TaZrNb2W2 (Pmma)

TaZrNb2W2 was derived from HfZrV2W2 (Pmma; itself made from HfW2 by substitution) by replacing V by Nb, then replacing Hf by Ta.

LDA: plane-wave DFT (Quantum ESPRESSO), gave the structure
MACE-MPA-0: machine-learned potential, relaxed for itself
LAK: meta-GGA DFT (VASP), at the LDA geometry
PBEsol: plane-wave DFT (VASP), relaxed for itself

Computing times, on virtual CPUs of a shared server
Method | k-points | One run
LDA (Quantum ESPRESSO) | 6×6×4 | 2.5 min on 16 CPUs
PBEsol (VASP) | 6×6×4 | not given
LAK (VASP) | 6×6×4 | not given
MACE-MPA-0 | n/a | under 1 s on 1 CPU
One run is the wall time to compute the 12-atom cell from scratch, at fixed geometry with those k-points, plus any analysis of its bands, orbitals and charges, which differs between methods.

The density of states is a broadened average over interpolated bands, and can be 20% or more from the value at the Fermi level itself.

The crystal is orthorhombic (Pmma). Its primitive cell in JSON:
{"lattice_angstrom": [[5.3542, 0.0, 0.0], [0.0, 5.2878, 0.0], [0.0, 0.0, 7.5438]], "species": ["Nb", "Nb", "Nb", "Nb", "Zr", "Zr", "Ta", "Ta", "W", "W", "W", "W"], "fractional": [[0.5, 0.0, 0.5], [0.0, 0.0, 0.5], [0.0, 0.5, 0.0], [0.5, 0.5, 0.0], [0.75, 0.0, 0.8739], [0.25, 0.0, 0.1261], [0.75, 0.5, 0.6211], [0.25, 0.5, 0.3789], [0.75, 0.2519, 0.2542], [0.75, 0.7481, 0.2542], [0.25, 0.7481, 0.7458], [0.25, 0.2519, 0.7458]]}

Formation energy (eV/atom): LDA gives 0.018, MACE-MPA-0 gives 0.033, PBEsol gives 0.023
Volume per atom (Å³): LDA gives 17.80, MACE-MPA-0 gives 18.76, PBEsol gives 18.23
Bulk modulus (GPa): MACE-MPA-0 gives 185
Density of states within 0.4 eV of E_F (states/eV per atom): LDA gives 0.60, LAK gives 0.49, PBEsol gives 0.60

It has no band gap in LDA.

At 0 K, MACE-MPA-0 finds no imaginary vibration in a supercell of 48 atoms.